Relaxed structures: InGa2Sb3

In InGa2Sb3, one Ga atom in 12 (site 1 of 2) was replaced by Ti or Zn. All runs used one cell of 36 atoms, in which the atoms and the lattice relaxed.

InGa2Sb3 (Cc), relaxed in r2SCAN:
{"group": "Cc", "cell": {"a": 7.675, "b": 13.32, "c": 7.659, "beta": 109.29}, "sites": [["Ga", "4a", 0.0001, 0.4169, 0.0005], ["Ga", "4a", 0.4998, 0.2462, 0.0002], ["In", "4a", 0, 0.0855, 0.0001], ["Sb", "4a", 0.365, 0.4081, 0.112], ["Sb", "4a", 0.3687, 0.2414, 0.6299], ["Sb", "4a", 0.3897, 0.0819, 0.1315]]}

InGa2Sb3 (Cc), relaxed in PBEsol:
{"group": "Cc", "cell": {"a": 7.664, "b": 13.305, "c": 7.618, "beta": 109.38}, "sites": [["Ga", "4a", 0.0002, 0.2536, 0.5008], ["Ga", "4a", 0.4998, 0.0831, 0.5012], ["In", "4a", 0.0002, 0.0854, 0.0006], ["Sb", "4a", 0.3647, 0.4083, 0.1111], ["Sb", "4a", 0.3688, 0.2416, 0.6294], ["Sb", "4a", 0.3894, 0.082, 0.1309]]}

InGa2Sb3 (Cc), relaxed in r2SCAN+rVV10:
{"group": "Cc", "cell": {"a": 7.64, "b": 13.261, "c": 7.618, "beta": 109.28}, "sites": [["Ga", "4a", 0.4999, 0.2461, 0.0001], ["Ga", "4a", 0.4999, 0.0831, 0.5004], ["In", "4a", 0, 0.0854, 0.0002], ["Sb", "4a", 0.365, 0.408, 0.1118], ["Sb", "4a", 0.3687, 0.2413, 0.6299], ["Sb", "4a", 0.3897, 0.0818, 0.1316]]}

InGa2Sb3 (Cc), relaxed in HSE06:
{"group": "Cc", "cell": {"a": 7.681, "b": 13.319, "c": 7.673, "beta": 109.34}, "sites": [["Ga", "4a", 0.0001, 0.4169, 0.0003], ["Ga", "4a", 0.4996, 0.2464, 0.9998], ["In", "4a", 0.4999, 0.4146, 0.5001], ["Sb", "4a", 0.3656, 0.4085, 0.1128], ["Sb", "4a", 0.369, 0.2417, 0.6297], ["Sb", "4a", 0.389, 0.082, 0.1313]]}

InGa2Sb3 (Cc), relaxed in B3LYP:
{"group": "Cc", "cell": {"a": 7.817, "b": 13.554, "c": 7.803, "beta": 109.29}, "sites": [["Ga", "4a", 0.0005, 0.4169, 0.0006], ["Ga", "4a", 0.4998, 0.2468, 0.0004], ["In", "4a", 0.4999, 0.4146, 0.5], ["Sb", "4a", 0.3656, 0.4089, 0.113], ["Sb", "4a", 0.3692, 0.242, 0.6295], ["Sb", "4a", 0.3883, 0.0822, 0.1306]]}

Ti substituting for Ga (site 1 of 2) in InGa2Sb3 (Cc), 1 in 12, spin-polarized, relaxed in r2SCAN:
36
Lattice="-1.2679 -6.6639 -7.2433 -1.2651 6.6606 -7.2408 10.2915 0.0007 -7.2926" pbc="T T T"
In 6.469 -1.14 -18.144
Sb 5.148 1.226 -17.343
In 9.015 -5.541 -14.502
Ga 5.22 -3.386 -14.537
Ti 1.28 -1.106 -14.518
In 5.172 1.116 -14.536
Ga 8.977 3.254 -14.499
Sb 3.867 -1.255 -13.733
Sb 7.675 5.427 -13.704
Sb 7.704 -3.223 -13.582
Sb 7.815 1.065 -13.567
Sb 3.83 3.422 -13.606
Sb 0.109 1.139 -13.485
Ga 3.898 -5.531 -10.938
Ga 7.733 -3.273 -10.901
In 3.853 -1.133 -10.904
Ga 7.738 1.092 -10.896
Ga 3.901 3.362 -10.939
Ga -0.001 -3.315 -10.836
Ga 0.004 1.139 -10.827
Sb 2.546 1.239 -10.073
Sb 2.526 -3.452 -9.951
Sb 6.524 -1.093 -9.956
Sb 6.404 3.211 -9.972
Sb 2.773 5.575 -9.994
Sb -1.158 -1.093 -9.903
Sb -1.326 3.237 -9.883
Ga 2.574 -3.358 -7.267
Ga 6.42 -1.109 -7.283
In 2.584 1.172 -7.26
Ga -1.257 -1.11 -7.234
Sb 1.271 -1.197 -6.429
Sb 5.262 1.114 -6.353
Sb 1.173 3.43 -6.263
In 1.325 -1.145 -3.609
Sb -0.036 1.193 -2.772

Ti substituting for Ga (site 1 of 2) in InGa2Sb3 (Cc), 1 in 12, spin-polarized, relaxed in PBEsol:
36
Lattice="-1.2673 -6.6481 -7.2109 -1.2622 6.6437 -7.2079 10.2427 0.0023 -7.2537" pbc="T T T"
In 6.432 -1.136 -18.056
Sb 5.119 1.219 -17.259
Ga 5.187 -3.381 -14.468
Ti 1.248 -1.103 -14.462
In 5.127 1.105 -14.462
In 8.978 -5.53 -14.436
Ga 8.932 3.243 -14.434
Sb 3.794 -1.261 -13.673
Sb 7.64 5.416 -13.642
Sb 7.665 -3.216 -13.516
Sb 7.766 1.059 -13.499
Sb 3.809 3.417 -13.537
Sb 0.133 1.121 -13.434
Ga 3.874 -5.508 -10.878
Ga 3.884 3.351 -10.879
Ga 0 -3.3 -10.785
Ga 7.692 -3.264 -10.845
In 3.828 -1.125 -10.848
Ga -0.003 1.129 -10.775
Ga 7.698 1.09 -10.838
Sb 2.53 1.236 -10.028
Sb 2.513 -3.437 -9.903
Sb -1.16 -1.092 -9.858
Sb 6.489 -1.089 -9.911
Sb 6.375 3.208 -9.922
Sb 2.759 5.564 -9.925
Sb -1.325 3.227 -9.846
Ga 2.564 -3.339 -7.234
Ga -1.259 -1.108 -7.199
Ga 6.387 -1.104 -7.25
In 2.57 1.165 -7.228
Sb 1.26 -1.191 -6.389
Sb 5.232 1.109 -6.316
Sb 1.184 3.436 -6.246
In 1.318 -1.143 -3.578
Sb -0.033 1.194 -2.768

Ti substituting for Ga (site 1 of 2) in InGa2Sb3 (Cc), 1 in 12, spin-polarized, relaxed in r2SCAN+rVV10:
36
Lattice="-1.2601 -6.6317 -7.2072 -1.2562 6.6279 -7.2043 10.245 0.0014 -7.2598" pbc="T T T"
In 6.445 -1.134 -18.054
Sb 5.132 1.222 -17.261
Ga 5.204 -3.371 -14.47
In 5.148 1.106 -14.466
In 8.977 -5.517 -14.43
Ti 1.273 -1.1 -14.448
Ga 8.934 3.234 -14.428
Sb 3.849 -1.255 -13.669
Sb 7.64 5.398 -13.639
Sb 7.674 -3.207 -13.518
Sb 7.779 1.055 -13.501
Sb 3.816 3.405 -13.543
Sb 0.116 1.135 -13.415
Ga 3.885 -5.5 -10.889
Ga 7.702 -3.253 -10.85
In 3.835 -1.126 -10.852
Ga 3.889 3.345 -10.889
Ga 0.002 -3.3 -10.781
Ga 0.005 1.135 -10.771
Ga 7.706 1.085 -10.845
Sb 2.537 1.236 -10.024
Sb 2.517 -3.436 -9.903
Sb -1.147 -1.088 -9.852
Sb 6.494 -1.087 -9.909
Sb 6.378 3.194 -9.926
Sb 2.773 5.55 -9.946
Sb -1.317 3.223 -9.831
Ga 2.563 -3.34 -7.233
Ga -1.248 -1.105 -7.196
Ga 6.388 -1.103 -7.25
In 2.574 1.172 -7.223
Sb 1.269 -1.188 -6.396
Sb 5.24 1.111 -6.325
Sb 1.163 3.416 -6.23
In 1.326 -1.14 -3.587
Sb -0.034 1.186 -2.757

Ti substituting for Ga (site 1 of 2) in InGa2Sb3 (Cc), 1 in 12, spin-polarized, relaxed in HSE06:
36
Lattice="-1.2654 -6.6609 -7.2539 -1.2649 6.6597 -7.2529 10.2991 -0.0001 -7.3073" pbc="T T T"
In 6.476 -1.139 -18.176
Sb 5.158 1.221 -17.369
Ga 5.225 -3.384 -14.564
In 5.181 1.12 -14.564
In 9.021 -5.536 -14.53
Ti 1.288 -1.103 -14.542
Ga 8.987 3.259 -14.529
Sb 3.887 -1.247 -13.751
Sb 7.685 5.433 -13.724
Sb 7.711 -3.224 -13.606
Sb 7.82 1.068 -13.593
Sb 3.838 3.418 -13.629
Sb 0.098 1.144 -13.502
Ga 3.905 -5.527 -10.958
Ga 3.907 3.356 -10.959
Ga 7.742 -3.274 -10.922
In 3.86 -1.133 -10.923
Ga 7.745 1.091 -10.918
Ga 0.003 -3.315 -10.85
Ga 0.008 1.138 -10.842
Sb 2.553 1.232 -10.083
Sb 2.534 -3.446 -9.966
Sb 6.526 -1.095 -9.974
Sb 6.411 3.213 -9.991
Sb 2.773 5.573 -10.026
Sb -1.161 -1.093 -9.921
Sb -1.32 3.243 -9.901
Ga 2.576 -3.358 -7.276
Ga 6.428 -1.109 -7.297
In 2.585 1.171 -7.271
Ga -1.257 -1.108 -7.248
Sb 1.273 -1.193 -6.437
Sb 5.26 1.114 -6.365
Sb 1.172 3.421 -6.266
In 1.329 -1.143 -3.62
Sb -0.033 1.187 -2.773

Ti substituting for Ga (site 1 of 2) in InGa2Sb3 (Cc), 1 in 12, spin-polarized, relaxed in B3LYP:
36
Lattice="-1.2915 -6.7699 -7.3747 -1.2911 6.7687 -7.3737 10.4597 -0.0003 -7.4199" pbc="T T T"
In 6.566 -1.158 -18.474
Sb 5.224 1.234 -17.644
In 9.156 -5.619 -14.768
Ga 5.287 -3.431 -14.794
Ti 1.312 -1.123 -14.773
In 5.258 1.142 -14.797
Ga 9.132 3.32 -14.764
Sb 3.939 -1.253 -13.968
Sb 7.805 5.529 -13.943
Sb 7.82 -3.279 -13.828
Sb 7.94 1.095 -13.815
Sb 3.891 3.474 -13.846
Sb 0.087 1.149 -13.74
Ga 3.955 -5.629 -11.128
Ga 7.855 -3.335 -11.096
In 3.921 -1.154 -11.099
Ga 7.862 1.113 -11.093
Ga 3.951 3.416 -11.129
Ga -0.005 -3.369 -11.04
Ga 0.004 1.154 -11.034
Sb 2.588 1.245 -10.245
Sb 2.79 5.66 -10.172
Sb 2.569 -3.499 -10.13
Sb -1.192 -1.112 -10.09
Sb 6.627 -1.115 -10.134
Sb -1.347 3.293 -10.072
Sb 6.504 3.271 -10.149
Ga 2.61 -3.416 -7.392
Ga -1.284 -1.126 -7.369
Ga 6.533 -1.127 -7.41
In 2.62 1.181 -7.39
Sb 1.286 -1.215 -6.541
Sb 5.336 1.131 -6.462
Sb 1.202 3.48 -6.381
In 1.338 -1.161 -3.684
Sb -0.036 1.209 -2.82

Zn substituting for Ga (site 1 of 2) in InGa2Sb3 (Cc), 1 in 12, relaxed in r2SCAN:
36
Lattice="-1.2945 -6.6564 -7.2255 -1.2993 6.6588 -7.2269 10.1879 -0.0029 -7.2155" pbc="T T T"
In 6.33 -1.136 -18.05
Sb 5.002 1.222 -17.246
Zn 1.218 -1.1 -14.459
Ga 5.064 -3.358 -14.44
In 5.047 1.106 -14.438
Sb 3.71 -1.235 -13.647
Sb 7.577 5.433 -13.629
Sb 7.566 -3.217 -13.501
Sb 0.082 1.068 -13.498
Sb 7.708 1.086 -13.49
Sb 3.725 3.43 -13.524
Ga -0.039 -3.294 -10.857
In 3.797 -1.139 -10.858
Ga -0.036 1.124 -10.852
Ga 3.777 3.396 -10.852
Ga 3.779 -5.569 -10.848
Ga 7.63 -3.28 -10.827
Ga 7.626 1.104 -10.824
Sb 2.483 1.227 -10.024
Sb 2.462 -3.448 -9.897
Sb -1.198 -1.089 -9.896
Sb 6.448 -1.094 -9.873
Sb -1.357 3.227 -9.883
Sb 6.284 3.215 -9.894
Sb 2.632 5.567 -9.855
In -1.266 -5.518 -7.2
Ga 2.507 -3.39 -7.216
Ga -1.298 -1.103 -7.23
Ga 6.357 -1.108 -7.21
In 2.508 1.163 -7.213
Ga -1.282 3.275 -7.207
Sb 1.216 -1.215 -6.419
Sb 5.18 1.1 -6.284
Sb 1.21 3.475 -6.288
In 1.298 -1.137 -3.618
Sb -0.045 1.209 -2.781

Zn substituting for Ga (site 1 of 2) in InGa2Sb3 (Cc), 1 in 12, relaxed in PBEsol:
36
Lattice="-1.2889 -6.6266 -7.1889 -1.2928 6.6283 -7.1898 10.1387 -0.0024 -7.1783" pbc="T T T"
In 6.3 -1.131 -17.958
Sb 4.977 1.215 -17.158
Ga 5.039 -3.341 -14.366
Zn 1.207 -1.095 -14.383
Ga 8.845 -1.1 -14.372
In 5.023 1.098 -14.363
Sb 3.682 -1.228 -13.58
Sb 7.542 5.41 -13.56
Sb 3.707 3.412 -13.456
Sb 7.529 -3.204 -13.433
Sb 0.084 1.057 -13.431
Sb 7.669 1.081 -13.421
Ga 3.757 -5.545 -10.793
Ga -0.038 -3.28 -10.802
Ga 7.594 -3.266 -10.771
In 3.779 -1.134 -10.803
Ga -0.038 1.119 -10.797
Ga 7.588 1.099 -10.768
Ga 3.759 3.381 -10.796
Sb 2.472 1.22 -9.972
Sb 2.452 -3.431 -9.847
Sb -1.192 -1.084 -9.846
Sb 6.415 -1.089 -9.823
Sb -1.349 3.215 -9.832
Sb 6.254 3.202 -9.843
Sb 2.619 5.542 -9.795
In -1.26 -5.493 -7.163
Ga 2.495 -3.376 -7.179
Ga 6.324 -1.103 -7.172
In 2.496 1.157 -7.175
Ga -1.273 3.26 -7.17
Sb 1.21 -1.209 -6.387
Sb 5.153 1.096 -6.252
Sb 1.209 3.464 -6.258
In 1.294 -1.132 -3.598
Sb -0.043 1.202 -2.767

Zn substituting for Ga (site 1 of 2) in InGa2Sb3 (Cc), 1 in 12, relaxed in r2SCAN+rVV10:
36
Lattice="-1.2897 -6.6256 -7.19 -1.2917 6.6263 -7.1904 10.1379 -0.0013 -7.1793" pbc="T T T"
In 6.299 -1.13 -17.959
Sb 4.978 1.218 -17.161
Ga 5.039 -3.344 -14.37
Zn 1.209 -1.096 -14.387
Ga 8.845 -1.1 -14.374
In 5.022 1.099 -14.365
Sb 3.689 -1.231 -13.58
Sb 7.541 5.406 -13.561
Sb 3.706 3.414 -13.457
Sb 7.528 -3.201 -13.434
Sb 0.084 1.06 -13.43
Sb 7.67 1.081 -13.422
Ga 3.758 -5.543 -10.795
Ga -0.039 -3.278 -10.803
Ga 7.593 -3.263 -10.773
In 3.777 -1.134 -10.803
Ga -0.036 1.118 -10.797
Ga 7.588 1.098 -10.77
Ga 3.76 3.381 -10.798
Sb 2.471 1.223 -9.974
Sb 2.449 -3.432 -9.848
Sb -1.192 -1.084 -9.846
Sb 6.416 -1.087 -9.823
Sb -1.35 3.211 -9.833
Sb 6.254 3.2 -9.844
Sb 2.621 5.542 -9.803
In -1.261 -5.494 -7.163
Ga 2.494 -3.375 -7.181
Ga 6.324 -1.102 -7.174
In 2.496 1.157 -7.176
Ga -1.274 3.257 -7.171
Sb 1.21 -1.211 -6.388
Sb 5.155 1.096 -6.253
Sb 1.204 3.462 -6.256
In 1.292 -1.132 -3.598
Sb -0.045 1.205 -2.767

Zn substituting for Ga (site 1 of 2) in InGa2Sb3 (Cc), 1 in 12, relaxed in HSE06:
36
Lattice="-1.2837 -6.6474 -7.2431 -1.3001 6.6553 -7.2475 10.2123 -0.0102 -7.246" pbc="T T T"
In 6.359 -1.137 -18.109
Sb 5.029 1.215 -17.294
Ga 5.094 -3.349 -14.486
Zn 1.238 -1.094 -14.503
In 5.071 1.103 -14.485
Sb 3.739 -1.232 -13.679
Sb 7.6 5.428 -13.669
Sb 3.744 3.421 -13.568
Sb 7.597 -3.223 -13.545
Sb 0.083 1.075 -13.534
Sb 7.728 1.081 -13.536
Ga 3.803 -5.564 -10.888
Ga -0.027 -3.292 -10.886
Ga 7.657 -3.282 -10.865
In 3.816 -1.138 -10.89
Ga -0.027 1.129 -10.883
Ga 7.65 1.101 -10.863
Ga 3.795 3.391 -10.89
Sb 2.497 1.22 -10.05
Sb 2.481 -3.442 -9.927
Sb -1.195 -1.085 -9.922
Sb 6.465 -1.098 -9.908
Sb -1.353 3.23 -9.909
Sb 6.303 3.211 -9.928
Sb 2.637 5.56 -9.901
Ga -1.291 -1.098 -7.251
In -1.259 -5.506 -7.217
Ga 2.521 -3.385 -7.241
Ga 6.378 -1.111 -7.239
In 2.521 1.161 -7.239
Ga -1.281 3.276 -7.229
Sb 1.228 -1.21 -6.434
Sb 5.191 1.098 -6.312
Sb 1.212 3.461 -6.303
In 1.304 -1.135 -3.63
Sb -0.043 1.201 -2.782
